Relaxed structures: PbFe2SnO6

In PbFe2SnO6 at 1.5 GPa, every Pb atom was replaced by Sr or Ba. Each began in the structure of PbFe2SnO6, and the atoms and the lattice relaxed at 1.5 GPa within its symmetry.

SrFe2SnO6 (P4/mmm), at 1.5 GPa, spin-polarized, relaxed in PBEsol (Quantum ESPRESSO):
{"group": "P4/mmm", "cell": {"a": 3.77, "c": 7.557}, "sites": [["Fe", "2h", 0.5, 0.5, 0.2495], ["O", "1c", 0.5, 0.5, 0], ["O", "1d", 0.5, 0.5, 0.5], ["O", "4i", 0, 0.5, 0.254], ["Sn", "1b", 0, 0, 0.5], ["Sr", "1a", 0, 0, 0]]}

BaFe2SnO6 (P4/mmm), at 1.5 GPa, spin-polarized, relaxed in PBEsol (Quantum ESPRESSO):
{"group": "P4/mmm", "cell": {"a": 3.831, "c": 7.592}, "sites": [["Ba", "1a", 0, 0, 0], ["Fe", "2h", 0.5, 0.5, 0.2552], ["O", "1c", 0.5, 0.5, 0], ["O", "1d", 0.5, 0.5, 0.5], ["O", "4i", 0, 0.5, 0.2658], ["Sn", "1b", 0, 0, 0.5]]}
